Relaxed structures: AgInSe2

One point defect at a time was put into AgInSe2: Ag vacancy; In vacancy; Cu interstitial. The perfect cell has 32 atoms. Its lattice was held, and the atoms relaxed.

A neutral Ag vacancy in AgInSe2 (I-42d), 32-atom cell, relaxed in r2SCAN:
{"group": "I-4", "cell": {"a": 8.699, "c": 23.751}, "sites": [["Ag", "2b", 0, 0, 0.5], ["Ag", "2c", 0, 0.5, 0.25], ["Ag", "2d", 0, 0.5, 0.75], ["Ag", "8g", 0.2359, 0.2487, 0.8789], ["In", "4e", 0, 0, 0.2507], ["In", "4f", 0, 0.5, 0.5032], ["In", "8g", 0.2454, 0.7492, 0.8773], ["Se", "8g", 0.0004, 0.7454, 0.4371], ["Se", "8g", 0.0011, 0.2478, 0.6861], ["Se", "8g", 0.0031, 0.2463, 0.1871], ["Se", "8g", 0.0092, 0.7606, 0.9436]]}

A neutral Ag vacancy in AgInSe2 (I-42d), 32-atom cell, relaxed in PBE:
{"group": "I-4", "cell": {"a": 8.76, "c": 24.147}, "sites": [["Ag", "2b", 0, 0, 0.5], ["Ag", "2c", 0, 0.5, 0.25], ["Ag", "2d", 0, 0.5, 0.75], ["Ag", "8g", 0.2362, 0.2488, 0.8788], ["In", "4e", 0, 0, 0.2504], ["In", "4f", 0, 0.5, 0.5033], ["In", "8g", 0.2458, 0.7486, 0.8771], ["Se", "8g", 0.0006, 0.751, 0.6864], ["Se", "8g", 0.001, 0.2532, 0.4373], ["Se", "8g", 0.0018, 0.248, 0.1869], ["Se", "8g", 0.0079, 0.7609, 0.9431]]}

A neutral In vacancy in AgInSe2 (I-42d), 32-atom cell, relaxed in r2SCAN:
{"group": "I-4", "cell": {"a": 8.699, "c": 23.751}, "sites": [["Ag", "4e", 0, 0, 0.2509], ["Ag", "4f", 0, 0.5, 0.0099], ["Ag", "8g", 0.2385, 0.7474, 0.3774], ["In", "2a", 0, 0, 0], ["In", "2c", 0, 0.5, 0.25], ["In", "2d", 0, 0.5, 0.75], ["In", "8g", 0.2391, 0.2506, 0.3794], ["Se", "8g", 0.0004, 0.7662, 0.4423], ["Se", "8g", 0.0031, 0.2503, 0.9381], ["Se", "8g", 0.0036, 0.7468, 0.6861], ["Se", "8g", 0.0036, 0.748, 0.1867]]}

A neutral In vacancy in AgInSe2 (I-42d), 32-atom cell, relaxed in PBE:
{"group": "I-4", "cell": {"a": 8.76, "c": 24.147}, "sites": [["Ag", "4e", 0, 0, 0.2512], ["Ag", "4f", 0, 0.5, 0.0092], ["Ag", "8g", 0.2395, 0.7479, 0.3773], ["In", "2a", 0, 0, 0], ["In", "2c", 0, 0.5, 0.25], ["In", "2d", 0, 0.5, 0.75], ["In", "8g", 0.2394, 0.2522, 0.3789], ["Se", "8g", 0.0009, 0.7499, 0.1871], ["Se", "8g", 0.0014, 0.7631, 0.4415], ["Se", "8g", 0.0022, 0.2514, 0.9381], ["Se", "8g", 0.0025, 0.7481, 0.6861]]}

A neutral Cu interstitial in AgInSe2 (I-42d), 32-atom cell, relaxed in r2SCAN:
33
Lattice="-6.1513 -6.1513 0 -6.1513 6.1513 0 6.1513 0 -11.8756" pbc="T T T"
Ag -6.151 0 -11.866
Ag 0 0 -11.806
Se -1.702 -1.442 -10.353
Se 1.702 1.442 -10.353
Se -4.66 1.63 -10.396
Se -1.492 4.521 -10.396
Cu 0 0 -9.044
Ag -0.005 -2.889 -8.93
In -3.294 0.017 -8.887
In 3.294 -0.017 -8.887
Ag 0.005 2.889 -8.93
Se -1.425 -4.594 -7.421
Se -4.726 -1.557 -7.421
Se 1.558 -1.368 -7.413
Se -1.558 1.368 -7.413
Ag -3.076 -3.076 -6.037
Ag -3.076 3.076 -5.959
In -6.151 0 -5.89
In 0 0 -5.766
Se -7.675 -1.54 -4.457
Se -4.628 1.54 -4.457
Se -4.603 -4.558 -4.449
Se -1.548 -1.593 -4.449
In -6.133 -3.047 -2.971
Ag -9.234 0.005 -2.959
Ag -3.068 -0.005 -2.959
In -6.17 3.047 -2.971
Se -4.622 -1.545 -1.461
Se -7.681 1.545 -1.461
Se -1.492 1.561 -1.53
Se -4.659 4.591 -1.53
In -3.076 3.076 -0.099
In -3.076 -3.076 -0.019

A neutral Cu interstitial in AgInSe2 (I-42d), 32-atom cell, relaxed in PBE:
33
Lattice="-6.194 -6.194 0 -6.194 6.194 0 6.194 0 -12.0736" pbc="T T T"
Ag 6.194 0 -12.072
Ag 0 0 -11.996
Se -4.702 1.63 -10.575
Se -1.492 4.564 -10.575
Se -1.686 -1.462 -10.52
Se 1.686 1.462 -10.52
Cu 0 0 -9.173
Ag -0.003 -2.94 -9.077
Ag 0.003 2.94 -9.077
In -3.307 0.01 -9.041
In 3.307 -0.01 -9.041
Se -1.451 -4.61 -7.539
Se -4.743 -1.584 -7.539
Se 1.561 -1.395 -7.55
Se -1.561 1.395 -7.55
Ag -3.097 -3.097 -6.105
In -6.194 0 -6.003
Ag -3.097 3.097 -6.048
In 0 0 -5.874
Se -4.623 -4.599 -4.517
Se -1.571 -1.595 -4.517
Se -7.739 -1.55 -4.537
Se -4.649 1.55 -4.537
In -6.178 -3.07 -3.021
Ag -9.288 0.002 -3.009
Ag -3.1 -0.002 -3.009
In -6.21 3.07 -3.021
Se -1.506 1.553 -1.558
Se -4.688 4.641 -1.558
Se -4.658 -1.541 -1.486
Se -7.73 1.541 -1.486
In -3.097 3.097 -0.104
In -3.097 -3.097 -0.021
